Relaxed structures: La2Rh2Pd

Films of La2Rh2Pd were cut with (100) or (101) faces. Each has the bulk's composition, and bare surfaces. Indices refer to the conventional cell of the ordered crystal (P4/mbm). The in-plane lattice was held at the bulk's, and all atoms relaxed.

The (101) surface of La2Rh2Pd (P4/mbm), 12.0 Å film, relaxed in r2SCAN:
35
Lattice="7.4476 0 0 0 8.4163 0 0 0 24.5163" pbc="T T F"
La 5.882 1.277 6.507
Rh 2.734 6.485 6.995
La 1.732 4.403 7.443
Rh 3.906 0.419 7.496
Pd 0.225 7.616 7.487
Rh 1.474 1.611 8.228
La 5.354 5.691 8.153
Pd 3.958 2.785 8.769
Rh 6.679 3.073 8.782
La 2.247 7.619 9.714
La 5.955 0.55 9.929
Rh 3.055 5.041 10.186
Pd 0.17 5.402 10.236
La 1.651 2.555 10.82
Rh 5.196 6.604 10.936
La 5.364 3.773 11.643
Rh 0.252 7.71 11.784
Pd 3.724 0.547 12.258
Rh 7.196 1.801 12.732
La 2.084 5.738 12.873
Rh 2.252 2.906 13.58
La 5.797 6.956 13.696
Pd 7.277 4.108 14.28
Rh 4.393 4.469 14.331
La 1.493 0.544 14.587
La 5.201 1.892 14.803
Rh 0.769 6.438 15.734
Pd 3.49 6.725 15.747
Rh 5.974 7.9 16.289
La 2.094 3.82 16.363
Rh 3.541 0.675 17.02
Pd 7.223 1.895 17.029
La 5.716 5.107 17.074
Rh 4.713 3.025 17.522
La 1.566 8.233 18.01

The (101) surface of La2Rh2Pd (P4/mbm), 12.0 Å film, relaxed in PBEsol:
35
Lattice="7.3501 0 0 0 8.309 0 0 0 24.5163" pbc="T T F"
La 6.189 1.45 6.595
Rh 2.483 6.695 7.19
La 1.582 4.48 7.51
Rh 4.307 0.264 7.721
Pd 7.281 7.42 7.717
Rh 1.667 1.334 8.124
La 5.129 5.561 8.231
Pd 3.973 2.742 8.693
Rh 6.769 3.063 8.739
La 2.253 7.621 9.82
La 5.903 0.554 10.022
Rh 2.991 4.961 10.139
Pd 0.13 5.414 10.201
La 1.656 2.581 10.737
Rh 5.078 6.491 11.068
La 5.305 3.739 11.636
Rh 0.23 7.571 11.875
Pd 3.675 0.54 12.258
Rh 7.12 1.819 12.641
La 2.045 5.651 12.88
Rh 2.272 2.898 13.448
La 5.694 6.808 13.779
Pd 7.22 3.976 14.315
Rh 4.359 4.428 14.377
La 1.447 0.526 14.494
La 5.097 1.768 14.696
Rh 0.581 6.326 15.778
Pd 3.377 6.647 15.824
La 2.221 3.829 16.285
Rh 5.683 8.056 16.392
Rh 3.043 0.816 16.796
Pd 0.069 1.97 16.799
La 5.768 4.91 17.006
Rh 4.867 2.695 17.326
La 1.161 7.94 17.921
